Crystal record: K3Mg2BiO6 (C2/m)

This crystal was modelled from Na3Mg2BiO6 (C2/m) by replacing Na by K.

We optimised the atoms and lattice with plane-wave r2SCAN in our DFT code, keeping the symmetry. For comparison we relaxed it with the hybrid HSE06 (our DFT code), PBEsol (our DFT code) and the hybrid HISS+SOC (our DFT code).

Computing times, on virtual CPUs of a shared AMD EPYC server
Method | k-points | One run
r2SCAN (our DFT code) | 7×7×6 | 2.4 min on 1 CPU
r2SCAN (VASP) | 7×7×6 | not given
PBEsol (our DFT code) | 7×7×6 | 89 s on 1 CPU
r2SCAN-L (VASP) | 7×7×6 | not given
r2SCAN (our DFT code, second run) | 7×7×6 | 52 s on 1 CPU
HSE06 (our DFT code) | 7×7×6 | 49 s on 8 CPUs
HISS+SOC (our DFT code) | 7×7×6 | 3.5 min on 16 CPUs
One run is the wall time to compute the 12-atom cell from scratch, at fixed geometry with those k-points, plus any analysis of its bands, orbitals and charges, which differs between methods.

HISS is a doubly range-separated hybrid on PBE, with exact exchange only at middle range.

The crystal is monoclinic (C2/m). Its primitive cell in POSCAR format:
K3Mg2BiO6
1.0
2.7815 -4.8235 0.001
2.7815 4.8235 0.001
-1.8473 0 6.0922
O K Mg Bi
6 3 2 1
Direct
0.233 0.233 0.6831
0.767 0.767 0.3169
0.8888 0.5607 0.6807
0.1112 0.4393 0.3193
0.4393 0.1112 0.3193
0.5607 0.8888 0.6807
0 0 0
0.6728 0.3272 0
0.3272 0.6728 0
0.8335 0.1665 0.5
0.1665 0.8335 0.5
0.5 0.5 0.5

K has 6 O at 2.67 to 2.70 Å; Mg has 6 O at 2.17 to 2.18 Å; Bi has 6 O at 2.13 to 2.14 Å.

Property | Method and value
Band gap (eV) | r2SCAN gives 2.59, HSE06 gives 3.71, PBEsol gives 2.04, HISS+SOC gives 4.72
Formation energy (eV/atom) | r2SCAN gives −1.927, HSE06 gives −1.730, PBEsol gives −1.803
Volume per atom (Å³) | r2SCAN gives 13.62, HSE06 gives 13.62, PBEsol gives 13.59, HISS+SOC gives 13.36
Bulk modulus (GPa) | PBEsol gives 87
Harmonic-mean electron mass (m_e) | r2SCAN gives 0.533, PBEsol gives 0.468
Shear modulus (GPa) | PBEsol gives 53
Debye temperature from elasticity (K) | PBEsol gives 460
Highest TO phonon at Γ (cm⁻¹) | HSE06 gives 567, PBEsol gives 529

In r2SCAN the gap is indirect; the valence edge is mainly O p.

At 0 K, PBEsol finds no imaginary vibration at the zone centre.